Relaxed structures: TiGeSi

In TiGeSi, every Ti atom was replaced by Hf or Ta. Each began in the structure of TiGeSi, and the atoms and the lattice relaxed within its symmetry.

TiGeSi (Fdd2), relaxed in optB88-vdW (CP2K):
{"group": "Fdd2", "cell": {"a": 4.991, "b": 8.713, "c": 8.567}, "sites": [["Ge", "8a", 0, 0, 0.4172], ["Si", "8a", 0, 0, 0.0809], ["Ti", "8a", 0, 0, 0.752]]}

HfGeSi (Fdd2), relaxed in r2SCAN (VASP):
{"group": "Fdd2", "cell": {"a": 5.118, "b": 8.965, "c": 8.754}, "sites": [["Ge", "8a", 0, 0, 0.4073], ["Hf", "8a", 0, 0, 0.7511], ["Si", "8a", 0, 0, 0.0916]]}

HfGeSi (Fdd2), relaxed in PBEsol (GPAW):
{"group": "Fdd2", "cell": {"a": 5.099, "b": 8.968, "c": 8.689}, "sites": [["Ge", "8a", 0, 0, 0.4088], ["Hf", "8a", 0, 0, 0.7512], ["Si", "8a", 0, 0, 0.09]]}

HfGeSi (Fdd2), relaxed in optB88-vdW (CP2K):
{"group": "Fdd2", "cell": {"a": 5.194, "b": 9.06, "c": 8.888}, "sites": [["Ge", "8a", 0, 0, 0.4095], ["Hf", "8a", 0, 0, 0.7519], ["Si", "8a", 0, 0, 0.0886]]}

TaGeSi (Fdd2), relaxed in r2SCAN (VASP):
{"group": "Fdd2", "cell": {"a": 4.866, "b": 8.694, "c": 8.743}, "sites": [["Ge", "8a", 0, 0, 0.5995], ["Si", "8a", 0, 0, 0.9016], ["Ta", "8a", 0, 0, 0.2489]]}

TaGeSi (Fdd2), relaxed in PBEsol (GPAW):
{"group": "Fdd2", "cell": {"a": 4.863, "b": 8.746, "c": 8.577}, "sites": [["Ge", "8a", 0, 0, 0.4043], ["Si", "8a", 0, 0, 0.0944], ["Ta", "8a", 0, 0, 0.7513]]}

TaGeSi (Fdd2), relaxed in optB88-vdW (CP2K):
{"group": "Fdd2", "cell": {"a": 4.926, "b": 8.769, "c": 8.873}, "sites": [["Ge", "8a", 0, 0, 0.5985], ["Si", "8a", 0, 0, 0.9029], ["Ta", "8a", 0, 0, 0.2485]]}

HfGeSi (Fdd2), held on the lattice of TiGeSi, relaxed in r2SCAN (VASP):
{"group": "Fdd2", "cell": {"a": 4.906, "b": 8.644, "c": 8.433}, "sites": [["Ge", "8a", 0, 0, 0.4081], ["Hf", "8a", 0, 0, 0.751], ["Si", "8a", 0, 0, 0.0909]]}

HfGeSi (Fdd2), held on the lattice of TiGeSi, relaxed in PBEsol (GPAW):
{"group": "Fdd2", "cell": {"a": 4.881, "b": 8.626, "c": 8.363}, "sites": [["Ge", "8a", 0, 0, 0.4093], ["Hf", "8a", 0, 0, 0.751], ["Si", "8a", 0, 0, 0.0897]]}

HfGeSi (Fdd2), held on the lattice of TiGeSi, relaxed in optB88-vdW (CP2K):
{"group": "Fdd2", "cell": {"a": 4.993, "b": 8.712, "c": 8.567}, "sites": [["Ge", "8a", 0, 0, 0.409], ["Hf", "8a", 0, 0, 0.7516], ["Si", "8a", 0, 0, 0.0894]]}
